Relaxed structures: Ge2Si5C5

Hydrostatic pressure was applied to Ge2Si5C5. The atoms and the lattice relaxed at each pressure.

Ge2Si5C5 (P3m1), unstable to distortion according to a learned potential, relaxed in r2SCAN+rVV10 (VASP):
{"group": "P3m1", "cell": {"a": 2.968, "c": 19.629}, "sites": [["C", "1a", 0, 0, 0.3919], ["C", "1a", 0, 0, 0.8761], ["C", "1b", "1/3", "2/3", 0.0046], ["C", "1c", "2/3", "1/3", 0.0302], ["C", "1c", "2/3", "1/3", 0.7369], ["Ge", "1a", 0, 0, 0.2869], ["Ge", "1a", 0, 0, 0.7757], ["Si", "1b", "1/3", "2/3", 0.4215], ["Si", "1b", "1/3", "2/3", 0.5467], ["Si", "1b", "1/3", "2/3", 0.9086], ["Si", "1c", "2/3", "1/3", 0.1293], ["Si", "1c", "2/3", "1/3", 0.6416]]}

Ge2Si5C5 (P3m1), unstable to distortion according to a learned potential, relaxed in rev-vdW-DF2 (VASP):
{"group": "P3m1", "cell": {"a": 2.988, "c": 19.521}, "sites": [["C", "1a", 0, 0, 0.3886], ["C", "1a", 0, 0, 0.878], ["C", "1b", "1/3", "2/3", 0.0078], ["C", "1c", "2/3", "1/3", 0.0333], ["C", "1c", "2/3", "1/3", 0.7372], ["Ge", "1a", 0, 0, 0.2811], ["Ge", "1a", 0, 0, 0.7765], ["Si", "1b", "1/3", "2/3", 0.4176], ["Si", "1b", "1/3", "2/3", 0.5446], ["Si", "1b", "1/3", "2/3", 0.9109], ["Si", "1c", "2/3", "1/3", 0.1337], ["Si", "1c", "2/3", "1/3", 0.6409]]}

Ge2Si5C5 (P3m1), at 0.5 GPa, relaxed in r2SCAN+rVV10 (VASP):
{"group": "P3m1", "cell": {"a": 2.964, "c": 19.557}, "sites": [["C", "1a", 0, 0, 0.3911], ["C", "1a", 0, 0, 0.8764], ["C", "1b", "1/3", "2/3", 0.0053], ["C", "1c", "2/3", "1/3", 0.031], ["C", "1c", "2/3", "1/3", 0.7368], ["Ge", "1a", 0, 0, 0.2857], ["Ge", "1a", 0, 0, 0.7758], ["Si", "1b", "1/3", "2/3", 0.4208], ["Si", "1b", "1/3", "2/3", 0.5462], ["Si", "1b", "1/3", "2/3", 0.9091], ["Si", "1c", "2/3", "1/3", 0.1305], ["Si", "1c", "2/3", "1/3", 0.6413]]}

Ge2Si5C5 (P3m1), at 0.5 GPa, relaxed in rev-vdW-DF2 (VASP):
{"group": "P3m1", "cell": {"a": 2.982, "c": 19.465}, "sites": [["C", "1a", 0, 0, 0.3877], ["C", "1a", 0, 0, 0.8783], ["C", "1b", "1/3", "2/3", 0.0085], ["C", "1c", "2/3", "1/3", 0.0339], ["C", "1c", "2/3", "1/3", 0.7372], ["Ge", "1a", 0, 0, 0.2802], ["Ge", "1a", 0, 0, 0.7766], ["Si", "1b", "1/3", "2/3", 0.4171], ["Si", "1b", "1/3", "2/3", 0.5441], ["Si", "1b", "1/3", "2/3", 0.9113], ["Si", "1c", "2/3", "1/3", 0.1345], ["Si", "1c", "2/3", "1/3", 0.6407]]}

Ge2Si5C5 (P3m1), at 1 GPa, relaxed in r2SCAN+rVV10 (VASP):
{"group": "P3m1", "cell": {"a": 2.962, "c": 19.464}, "sites": [["C", "1a", 0, 0, 0.39], ["C", "1a", 0, 0, 0.8769], ["C", "1b", "1/3", "2/3", 0.0064], ["C", "1c", "2/3", "1/3", 0.0321], ["C", "1c", "2/3", "1/3", 0.7367], ["Ge", "1a", 0, 0, 0.2841], ["Ge", "1a", 0, 0, 0.7759], ["Si", "1b", "1/3", "2/3", 0.4197], ["Si", "1b", "1/3", "2/3", 0.5456], ["Si", "1b", "1/3", "2/3", 0.9098], ["Si", "1c", "2/3", "1/3", 0.132], ["Si", "1c", "2/3", "1/3", 0.6408]]}

Ge2Si5C5 (P3m1), at 1 GPa, relaxed in rev-vdW-DF2 (VASP) (doubtful: this method may have relaxed the cell to another structure than the given one):
{"group": "P3m1", "cell": {"a": 2.957, "c": 20.055}, "sites": [["C", "1a", 0, 0, 0.3796], ["C", "1a", 0, 0, 0.8822], ["C", "1b", "1/3", "2/3", 0.0088], ["C", "1c", "2/3", "1/3", 0.0335], ["C", "1c", "2/3", "1/3", 0.7448], ["Ge", "1a", 0, 0, 0.2776], ["Ge", "1a", 0, 0, 0.7836], ["Si", "1b", "1/3", "2/3", 0.4106], ["Si", "1b", "1/3", "2/3", 0.5328], ["Si", "1b", "1/3", "2/3", 0.9145], ["Si", "1c", "2/3", "1/3", 0.1307], ["Si", "1c", "2/3", "1/3", 0.6513]]}

Ge2Si5C5 (P3m1), at 2 GPa, relaxed in r2SCAN+rVV10 (VASP):
{"group": "P3m1", "cell": {"a": 2.957, "c": 19.235}, "sites": [["C", "1a", 0, 0, 0.387], ["C", "1a", 0, 0, 0.8782], ["C", "1b", "1/3", "2/3", 0.0092], ["C", "1c", "2/3", "1/3", 0.0351], ["C", "1c", "2/3", "1/3", 0.7365], ["Ge", "1a", 0, 0, 0.2796], ["Ge", "1a", 0, 0, 0.7762], ["Si", "1b", "1/3", "2/3", 0.4169], ["Si", "1b", "1/3", "2/3", 0.5439], ["Si", "1b", "1/3", "2/3", 0.9115], ["Si", "1c", "2/3", "1/3", 0.1362], ["Si", "1c", "2/3", "1/3", 0.6397]]}

Ge2Si5C5 (P3m1), at 2 GPa, relaxed in rev-vdW-DF2 (VASP):
{"group": "P3m1", "cell": {"a": 2.973, "c": 19.319}, "sites": [["C", "1a", 0, 0, 0.3863], ["C", "1a", 0, 0, 0.8789], ["C", "1b", "1/3", "2/3", 0.01], ["C", "1c", "2/3", "1/3", 0.0354], ["C", "1c", "2/3", "1/3", 0.7369], ["Ge", "1a", 0, 0, 0.2779], ["Ge", "1a", 0, 0, 0.7767], ["Si", "1b", "1/3", "2/3", 0.4157], ["Si", "1b", "1/3", "2/3", 0.5432], ["Si", "1b", "1/3", "2/3", 0.9122], ["Si", "1c", "2/3", "1/3", 0.1367], ["Si", "1c", "2/3", "1/3", 0.64]]}
